Relaxed structures: Mo3Ni

In Mo3Ni, one Mo atom in 24 was replaced by Ta or Pb. All runs used one cell of 32 atoms, in which the atoms and the lattice relaxed.

Ta substituting for Mo in Mo3Ni (Pm-3n), 1 in 24, relaxed in r2SCAN:
{"group": "I-4m2", "cell": {"a": 9.722, "c": 9.752}, "sites": [["Mo", "2b", 0, 0, 0.5], ["Mo", "2c", 0, 0.5, 0.25], ["Mo", "2d", 0, 0.5, 0.75], ["Mo", "4e", 0, 0, 0.2544], ["Mo", "4f", 0, 0.5, 0.0006], ["Mo", "16j", 0.1248, 0.2523, 0.8741], ["Mo", "16j", 0.1251, 0.2512, 0.3749], ["Ni", "8i", 0, 0.248, 0.1247], ["Ni", "8i", 0, 0.2493, 0.6247], ["Ta", "2a", 0, 0, 0]]}

Ta substituting for Mo in Mo3Ni (Pm-3n), 1 in 24, relaxed in PBEsol:
{"group": "I-4m2", "cell": {"a": 9.671, "c": 9.695}, "sites": [["Mo", "2b", 0, 0, 0.5], ["Mo", "2c", 0, 0.5, 0.25], ["Mo", "2d", 0, 0.5, 0.75], ["Mo", "4e", 0, 0, 0.2541], ["Mo", "4f", 0, 0.5, 0.0005], ["Mo", "16j", 0.1249, 0.2521, 0.874], ["Mo", "16j", 0.1251, 0.251, 0.3749], ["Ni", "8i", 0, 0.2486, 0.1249], ["Ni", "8i", 0, 0.2493, 0.6247], ["Ta", "2a", 0, 0, 0]]}

Ta substituting for Mo in Mo3Ni (Pm-3n), 1 in 24, relaxed in r2SCAN+SOC:
{"group": "I-4m2", "cell": {"a": 9.724, "c": 9.747}, "sites": [["Mo", "2b", 0, 0, 0.5], ["Mo", "2c", 0, 0.5, 0.25], ["Mo", "2d", 0, 0.5, 0.75], ["Mo", "4e", 0, 0, 0.2545], ["Mo", "4f", 0, 0.5, 0.0006], ["Mo", "16j", 0.1248, 0.2521, 0.8739], ["Mo", "16j", 0.1252, 0.2512, 0.375], ["Ni", "8i", 0, 0.248, 0.1246], ["Ni", "8i", 0, 0.2494, 0.6247], ["Ta", "2a", 0, 0, 0]]}

Pb substituting for Mo in Mo3Ni (Pm-3n), 1 in 24, relaxed in r2SCAN:
{"group": "I-4m2", "cell": {"a": 9.735, "c": 9.835}, "sites": [["Mo", "2b", 0, 0, 0.5], ["Mo", "2c", 0, 0.5, 0.25], ["Mo", "2d", 0, 0.5, 0.75], ["Mo", "4e", 0, 0, 0.2657], ["Mo", "4f", 0, 0.5, 0.0004], ["Mo", "16j", 0.1246, 0.2496, 0.3744], ["Mo", "16j", 0.1262, 0.2542, 0.8712], ["Ni", "8i", 0, 0.2525, 0.6234], ["Ni", "8i", 0, 0.2543, 0.1239], ["Pb", "2a", 0, 0, 0]]}

Pb substituting for Mo in Mo3Ni (Pm-3n), 1 in 24, relaxed in PBEsol:
{"group": "I-4m2", "cell": {"a": 9.682, "c": 9.781}, "sites": [["Mo", "2b", 0, 0, 0.5], ["Mo", "2c", 0, 0.5, 0.25], ["Mo", "2d", 0, 0.5, 0.75], ["Mo", "4e", 0, 0, 0.2653], ["Mo", "4f", 0, 0.5, 0.0006], ["Mo", "16j", 0.1247, 0.2497, 0.3744], ["Mo", "16j", 0.126, 0.2543, 0.8714], ["Ni", "8i", 0, 0.2521, 0.6234], ["Ni", "8i", 0, 0.2543, 0.1246], ["Pb", "2a", 0, 0, 0]]}

Pb substituting for Mo in Mo3Ni (Pm-3n), 1 in 24, relaxed in r2SCAN+SOC:
{"group": "I-4m2", "cell": {"a": 9.736, "c": 9.83}, "sites": [["Mo", "2b", 0, 0, 0.5], ["Mo", "2c", 0, 0.5, 0.25], ["Mo", "2d", 0, 0.5, 0.75], ["Mo", "4e", 0, 0, 0.2655], ["Mo", "4f", 0, 0.5, 0.0004], ["Mo", "16j", 0.1246, 0.2496, 0.3744], ["Mo", "16j", 0.1262, 0.2541, 0.8713], ["Ni", "8i", 0, 0.2526, 0.6235], ["Ni", "8i", 0, 0.2542, 0.1238], ["Pb", "2a", 0, 0, 0]]}
